Relaxed structures: La4PtPd3

One point defect at a time was put into La4PtPd3: La vacancy (next to 3 Pd and 4 Pt); Pd-on-Pt antisite. The perfect cell has 32 atoms. Its lattice was held, and the atoms relaxed.

A neutral La vacancy (next to 3 Pd and 4 Pt) in La4PtPd3 (Pmm2), 32-atom cell, relaxed in r2SCAN:
{"group": "Fmm2", "cell": {"a": 9.203, "b": 15.915, "c": 22.301}, "sites": [["La", "4a", 0, 0, 0.5001], ["La", "8b", 0.25, 0.25, 0.1345], ["La", "8c", 0, 0.123, 0.7484], ["La", "8c", 0, 0.1242, 0.2526], ["La", "8c", 0, 0.2482, 0.9989], ["La", "8d", 0.2307, 0, 0.1237], ["La", "16e", 0.2431, 0.1225, 0.8897], ["Pd", "4a", 0, 0, 0.3645], ["Pd", "4a", 0, 0, 0.8488], ["Pd", "8b", 0.25, 0.25, 0.2777], ["Pd", "8c", 0, 0.1209, 0.6143], ["Pd", "8c", 0, 0.1324, 0.1117], ["Pd", "8c", 0, 0.2486, 0.3616], ["Pd", "8d", 0.2426, 0, 0.2726], ["Pt", "16e", 0.2386, 0.132, 0.5238]]}

A neutral La vacancy (next to 3 Pd and 4 Pt) in La4PtPd3 (Pmm2), 32-atom cell, relaxed in PBEsol:
{"group": "Fmm2", "cell": {"a": 9.102, "b": 15.71, "c": 21.903}, "sites": [["La", "4a", 0, 0, 0.4998], ["La", "8b", 0.25, 0.25, 0.1351], ["La", "8c", 0, 0.1233, 0.7483], ["La", "8c", 0, 0.1244, 0.2521], ["La", "8c", 0, 0.2488, 0.9984], ["La", "8d", 0.2313, 0, 0.1249], ["La", "16e", 0.2424, 0.1224, 0.8897], ["Pd", "4a", 0, 0, 0.3636], ["Pd", "4a", 0, 0, 0.8493], ["Pd", "8b", 0.25, 0.25, 0.2777], ["Pd", "8c", 0, 0.1205, 0.614], ["Pd", "8c", 0, 0.1325, 0.1108], ["Pd", "8c", 0, 0.2476, 0.3612], ["Pd", "8d", 0.2428, 0, 0.2726], ["Pt", "16e", 0.2402, 0.1317, 0.5245]]}

A neutral Pd-on-Pt antisite in La4PtPd3 (Pmm2), 32-atom cell, relaxed in r2SCAN:
{"group": "Fmm2", "cell": {"a": 9.203, "b": 15.915, "c": 22.301}, "sites": [["La", "4a", 0, 0, 0.2609], ["La", "4a", 0, 0, 0.7606], ["La", "8b", 0.25, 0.25, 0.1259], ["La", "8c", 0, 0.125, 0.5085], ["La", "8c", 0, 0.1261, 0.0089], ["La", "8c", 0, 0.2489, 0.761], ["La", "8d", 0.2493, 0, 0.1251], ["La", "16e", 0.2463, 0.1261, 0.3749], ["Pd", "4a", 0, 0, 0.8992], ["Pd", "8b", 0.25, 0.25, 0.4878], ["Pd", "8c", 0, 0.1241, 0.6487], ["Pd", "8c", 0, 0.1252, 0.1489], ["Pd", "8d", 0.2488, 0, 0.9867], ["Pd", "16e", 0.2499, 0.1247, 0.2361], ["Pt", "4a", 0, 0, 0.3969], ["Pt", "8c", 0, 0.248, 0.8971]]}

A neutral Pd-on-Pt antisite in La4PtPd3 (Pmm2), 32-atom cell, relaxed in PBEsol:
{"group": "Fmm2", "cell": {"a": 9.102, "b": 15.71, "c": 21.903}, "sites": [["La", "4a", 0, 0, 0.261], ["La", "4a", 0, 0, 0.7611], ["La", "8b", 0.25, 0.25, 0.1254], ["La", "8c", 0, 0.1249, 0.509], ["La", "8c", 0, 0.1258, 0.0095], ["La", "8c", 0, 0.2491, 0.7612], ["La", "8d", 0.2496, 0, 0.1248], ["La", "16e", 0.2466, 0.1259, 0.3745], ["Pd", "4a", 0, 0, 0.8996], ["Pd", "8b", 0.25, 0.25, 0.4873], ["Pd", "8c", 0, 0.1242, 0.6491], ["Pd", "8c", 0, 0.1251, 0.1492], ["Pd", "8d", 0.2488, 0, 0.9863], ["Pd", "16e", 0.2499, 0.1247, 0.2357], ["Pt", "4a", 0, 0, 0.3976], ["Pt", "8c", 0, 0.2481, 0.8979]]}
